Relaxed structures: MgHg4Te5

In MgHg4Te5, one Te atom in 15 (site 5 of 5) was replaced by Br, Sb or Bi. All runs used one cell of 30 atoms, in which the atoms and the lattice relaxed.

Br substituting for Te (site 5 of 5) in MgHg4Te5 (Cm), 1 in 15, relaxed in r2SCAN:
30
Lattice="-7.6933 -7.0283 0.0064 -7.6933 7.0283 0.0064 5.6033 0 -9.8798" pbc="T T T"
Hg -9.73 -0.011 -9.857
Hg -2.037 2.354 -9.863
Te -1.286 -4.664 -8.466
Te -1.286 -0.021 -8.466
Te -1.403 4.686 -8.373
Hg -6.285 -2.343 -7.936
Hg 1.529 0.003 -7.829
Hg -6.164 2.34 -7.823
Te -5.585 -4.642 -6.358
Te -5.585 -0.043 -6.358
Te -5.59 4.686 -6.323
Hg -2.819 -5.046 -6.174
Hg -2.819 0.361 -6.174
Hg -2.769 4.686 -5.847
Br -1.967 -2.343 -4.471
Te -9.708 -0.013 -4.381
Te -2.014 2.355 -4.387
Mg -7.189 4.686 -3.998
Mg -6.933 -4.705 -3.904
Mg -6.933 0.02 -3.904
Te 1.3 -0.052 -2.565
Te -6.394 2.394 -2.558
Te -6.333 -2.343 -2.527
Hg -11.313 -0.022 -1.986
Hg -3.62 2.365 -1.993
Hg -3.702 -2.343 -1.51
Te -10.522 -2.343 -0.526
Te -2.773 0.075 -0.49
Te -10.466 2.268 -0.484
Hg -7.753 -2.343 -0.004

Br substituting for Te (site 5 of 5) in MgHg4Te5 (Cm), 1 in 15, relaxed in PBEsol:
30
Lattice="-7.6138 -6.9635 0.0093 -7.6138 6.9635 0.0093 5.5493 0 -9.7914" pbc="T T T"
Hg -9.628 -0.002 -9.752
Hg -2.015 2.324 -9.762
Te -1.274 -4.618 -8.376
Te -1.274 -0.024 -8.376
Te -1.391 4.642 -8.296
Hg -6.221 -2.321 -7.858
Hg 1.509 -0.006 -7.775
Hg -6.105 2.327 -7.765
Te -5.533 -4.605 -6.321
Te -5.533 -0.037 -6.321
Te -5.534 4.642 -6.272
Hg -2.784 -4.937 -6.074
Hg -2.784 0.294 -6.074
Hg -2.739 4.642 -5.801
Br -2.013 -2.321 -4.426
Te -2.008 2.332 -4.35
Te -9.621 -0.011 -4.341
Mg -7.131 4.642 -3.96
Mg -6.86 -4.671 -3.868
Mg -6.86 0.029 -3.868
Te -6.254 -2.321 -2.5
Te 1.299 -0.06 -2.521
Te -6.315 2.382 -2.512
Hg -11.172 -0.03 -1.963
Hg -3.558 2.351 -1.973
Hg -3.624 -2.321 -1.556
Te -10.4 -2.321 -0.509
Te -2.742 0.074 -0.49
Te -10.355 2.247 -0.48
Hg -7.645 -2.321 -0.006

Sb substituting for Te (site 5 of 5) in MgHg4Te5 (Cm), 1 in 15, relaxed in r2SCAN:
30
Lattice="-7.667 -6.9292 -0.009 -7.667 6.9292 -0.009 5.5646 0 -9.8721" pbc="T T T"
Hg -2.085 -2.31 -9.853
Te -1.474 -4.653 -8.392
Te -1.474 0.033 -8.392
Te -1.4 4.619 -8.433
Hg -6.276 -2.31 -7.864
Hg 1.311 0.011 -7.897
Hg -6.356 2.299 -7.906
Te -5.604 -4.634 -6.385
Te -5.604 0.015 -6.385
Te -5.574 4.619 -6.432
Hg -2.772 4.619 -5.957
Hg -2.811 -4.437 -5.83
Hg -2.811 -0.183 -5.83
Te -9.752 0.017 -4.481
Te -2.085 2.293 -4.472
Sb -1.873 -2.31 -4.419
Mg -6.995 -4.611 -3.939
Mg -6.995 -0.009 -3.939
Mg -6.781 4.619 -3.906
Te -6.249 -6.897 -2.499
Te -6.318 -2.31 -2.501
Te -6.249 2.277 -2.499
Hg -3.47 -2.31 -2.237
Hg -11.086 0.024 -1.984
Hg -3.419 2.286 -1.975
Te -10.467 -2.31 -0.486
Te -2.849 -0.051 -0.489
Te -10.516 2.361 -0.498
Hg -0.063 -0.012 -0.056
Hg -7.73 2.321 -0.065

Sb substituting for Te (site 5 of 5) in MgHg4Te5 (Cm), 1 in 15, relaxed in PBEsol:
30
Lattice="-7.634 -6.8731 -0.0106 -7.634 6.8731 -0.0106 5.5383 0 -9.76" pbc="T T T"
Hg -2.082 -2.291 -9.744
Te -1.458 -4.605 -8.288
Te -1.458 0.023 -8.288
Te -1.382 4.582 -8.33
Hg -6.239 -2.291 -7.789
Hg 1.312 0.008 -7.822
Hg -6.322 2.283 -7.833
Te -5.551 4.582 -6.378
Te -5.566 -4.599 -6.335
Te -5.566 0.017 -6.335
Hg -2.779 4.582 -5.902
Hg -2.799 -4.443 -5.768
Hg -2.799 -0.139 -5.768
Sb -1.902 -2.291 -4.375
Te -9.73 0.009 -4.434
Te -2.096 2.282 -4.423
Mg -6.976 -4.575 -3.908
Mg -6.976 -0.007 -3.908
Mg -6.785 4.582 -3.868
Te -6.223 -6.838 -2.457
Te -6.278 -2.291 -2.467
Te -6.223 2.256 -2.457
Hg -3.462 -2.291 -2.162
Hg -11.061 0.019 -1.96
Hg -3.427 2.272 -1.949
Te -10.411 -2.291 -0.491
Te -2.816 -0.048 -0.492
Te -10.45 2.339 -0.503
Hg -0.049 -0.011 -0.03
Hg -7.683 2.302 -0.041

Bi substituting for Te (site 5 of 5) in MgHg4Te5 (Cm), 1 in 15, relaxed in r2SCAN:
30
Lattice="-7.7145 -6.937 -0.0139 -7.7145 6.937 -0.0139 5.5926 0 -9.8587" pbc="T T T"
Hg -2.11 -2.312 -9.837
Te -1.486 -4.653 -8.384
Te -1.486 0.028 -8.384
Te -1.404 4.625 -8.426
Hg -6.319 -2.312 -7.871
Hg 1.305 0.012 -7.908
Hg -6.41 2.3 -7.922
Te -5.596 4.625 -6.45
Te -5.666 -4.642 -6.389
Te -5.666 0.018 -6.389
Hg -2.787 4.625 -5.96
Hg -2.882 -4.475 -5.835
Hg -2.882 -0.149 -5.835
Te -9.825 0.013 -4.477
Te -2.11 2.3 -4.463
Bi -1.805 -2.312 -4.411
Mg -7.065 -4.626 -3.947
Mg -7.065 0.002 -3.947
Mg -6.673 4.625 -3.879
Te -6.274 -6.886 -2.485
Te -6.396 -2.312 -2.517
Te -6.274 2.261 -2.485
Hg -3.567 -2.312 -2.246
Hg -11.147 0.032 -1.969
Hg -3.433 2.28 -1.955
Te -10.527 -2.312 -0.493
Te -2.855 -0.064 -0.494
Te -10.57 2.377 -0.508
Hg -7.782 2.326 -0.056
Hg -0.067 -0.013 -0.042

Bi substituting for Te (site 5 of 5) in MgHg4Te5 (Cm), 1 in 15, relaxed in PBEsol:
30
Lattice="-7.6461 -6.8875 -0.0109 -7.6461 6.8875 -0.0109 5.5468 0 -9.7813" pbc="T T T"
Hg -2.098 -2.296 -9.767
Te -1.465 -4.611 -8.314
Te -1.465 0.019 -8.314
Te -1.387 4.592 -8.349
Hg -6.339 2.28 -7.86
Hg -6.254 -2.296 -7.815
Hg 1.307 0.016 -7.849
Te -5.6 -4.606 -6.352
Te -5.6 0.015 -6.352
Te -5.55 4.592 -6.419
Hg -2.777 4.592 -5.915
Hg -2.836 -4.487 -5.804
Hg -2.836 -0.105 -5.804
Bi -1.827 -2.296 -4.381
Te -9.754 0.004 -4.437
Te -2.107 2.292 -4.427
Mg -6.998 -4.587 -3.917
Mg -6.998 -0.005 -3.917
Mg -6.641 4.592 -3.858
Te -6.312 -2.296 -2.476
Te -6.228 -6.838 -2.448
Te -6.228 2.246 -2.448
Hg -3.507 -2.296 -2.155
Hg -11.071 0.026 -1.953
Hg -3.425 2.27 -1.942
Te -10.436 -2.296 -0.494
Te -2.819 -0.051 -0.49
Te -10.465 2.347 -0.501
Hg -0.053 -0.012 -0.02
Hg -7.699 2.308 -0.031
